Ni5Ge2Al3 (P4/mmm)

Ni5Ge2Al3 was derived from Ni5Ga2Al3 (P4/mmm; itself made from NiAl by substitution) by replacing Ga by Ge.

Method
Structure relaxed by PBE in the program VASP. Relaxed separately: the machine-learned potential PET-OMat-S.

Computing times, on virtual CPUs of a shared server
Method | k-points | One run
PBE (VASP) | 11×11×2 | 2.8 min on 2 CPUs
r2SCAN (VASP) | 11×11×2 | 4.3 min on 4 CPUs
PET-OMat-S | n/a | under 1 s on 1 CPU
One run is the wall time to compute the 10-atom cell from scratch, at fixed geometry with those k-points, plus any analysis of its bands, orbitals and charges, which differs between methods.

The density of states is a broadened average over interpolated bands, and can be 20% or more from the value at the Fermi level itself. The properties listed below are for a state with no moment on Ni.

Structure
data_Ni5Ge2Al3
_symmetry_space_group_name_H-M 'P4/mmm'
_symmetry_Int_Tables_number 123
_cell_length_a 2.933
_cell_length_b 2.933
_cell_length_c 14.507
_cell_angle_alpha 90
_cell_angle_beta 90
_cell_angle_gamma 90
loop_
_atom_site_label
_atom_site_fract_x
_atom_site_fract_y
_atom_site_fract_z
Al1 0.5 0.5 0.3047
Al2 0.5 0.5 0.5
Ni1 0 0 0.2041
Ni2 0 0 0.4018
Ni3 0 0 0
Ge1 0.5 0.5 0.1049

Stability
At 0 K, PET-OMat-S finds no imaginary vibration in a supercell of 40 atoms.

Properties
Method | Formation energy (eV/atom) | Volume per atom (Å³) | Bulk modulus (GPa) | Density of states at E_F (states/eV per atom)
PBE | −0.426 | 12.48 | n/a | 0.43
PET-OMat-S | −0.418 | 12.39 | 144 | n/a

It has no band gap in PBE, and the states at the Fermi level are mainly Ni d.